Crystal record: Au7Ag2In2 (Immm)

The starting structure is a calculated one from the Alexandria database (agm005569832).

r2SCAN: meta-GGA DFT (VASP), gave the structure
PBEsol: plane-wave DFT (VASP), relaxed for itself
MACE-MPA-0: machine-learned potential, relaxed for itself

Computing times, on virtual CPUs of a shared Intel Xeon server
Method | k-points | One run
r2SCAN (VASP) | 9×9×9 | not given
r2SCAN (GPAW) | 9×9×9 | 25 min on 8 CPUs
PBEsol (VASP) | 9×9×9 | not given
SCAN+rVV10 (VASP) | 9×9×9 | not given
MACE-MPA-0 | n/a | under 1 s on 1 CPU
One run is the wall time to compute the 11-atom cell from scratch, at fixed geometry with those k-points, plus any analysis of its bands, orbitals and charges, which differs between methods.

The density of states is a broadened average over interpolated bands, and can be 20% or more from the value at the Fermi level itself.

Orthorhombic, Immm (No. 71), with a = 3.981 Å, b = 8.200 Å, c = 12.799 Å
Ag 4i (0, 0, 0.1686)
In 4g (0, 0.275, 0)
Au 2b (1/2, 0, 0), 4j (0, 1/2, 0.1652), 8l (0, 0.248, 0.3373)

Property | Method and value
Formation energy (eV/atom) | r2SCAN gives −0.129, PBEsol gives −0.106, MACE-MPA-0 gives −0.106
Volume per atom (Å³) | r2SCAN gives 18.99, PBEsol gives 18.39, MACE-MPA-0 gives 19.66
Bulk modulus (GPa) | MACE-MPA-0 gives 94
Density of states within 0.4 eV of E_F (states/eV per atom) | r2SCAN gives 0.29, PBEsol gives 0.31

It has no band gap in r2SCAN.

At 0 K, MACE-MPA-0 finds no imaginary vibration in a supercell of 22 atoms.